Trigonal TiWNi3Al3 from first principles

The starting structure is that of NbAl3 (I4/mmm), with Nb replaced by equal parts of Ti and W and half of the Al replaced by Ni in one ordered arrangement.

The geometry is from PBEsol (VASP, 450 eV cutoff) under symmetry constraints. Values from the machine-learned potential SevenNet-l3i5 follow a separate relaxation.

Computing times, on virtual CPUs of a shared server
Method | k-points | One run
PBEsol (VASP) | 10×10×10 | 3.1 min on 4 CPUs
SevenNet-l3i5 | n/a | under 1 s on 1 CPU
One run is the wall time to compute the 8-atom cell from scratch, at fixed geometry with those k-points, plus any analysis of its bands, orbitals and charges, which differs between methods.

The density of states is a broadened average over interpolated bands, and can be 20% or more from the value at the Fermi level itself. The properties listed below are for a state with no moment on Ni. The k-mesh alone can make changes of about 3% in the density of states, so its trend here is hardly resolved.

Method | Formation energy (eV/atom) | Volume per atom (Å³) | Bulk modulus (GPa) | Density of states at E_F (states/eV per atom)
PBEsol | −0.317 | 13.12 | n/a | 0.47
SevenNet-l3i5 | −0.391 | 13.44 | 171 | n/a

It has no band gap in PBEsol, and the states at the Fermi level are mainly Ni d, W d and Ti d. The force field EAM disagrees on the volume per atom, giving 14.60 Å³.

At 0 K, SevenNet-l3i5 finds no imaginary vibration in a supercell of 32 atoms.

The crystal is trigonal (R3m). Its primitive cell in POSCAR format:
TiWNi3Al3
1.0
2.0722 0 3.5887
4.144 -0.0002 -0.0002
-4.1438 7.0579 -2.3925
Al Ti Ni W
3 1 3 1
Direct
0.7625 0.7625 0.6438
0.2351 0.2351 0.8527
0.5007 0.5007 0.2511
0.0324 0.0324 0.0486
0.4984 0.4984 0.7477
0.7292 0.7292 0.0938
0.2681 0.2681 0.4021
0.9735 0.9735 0.4603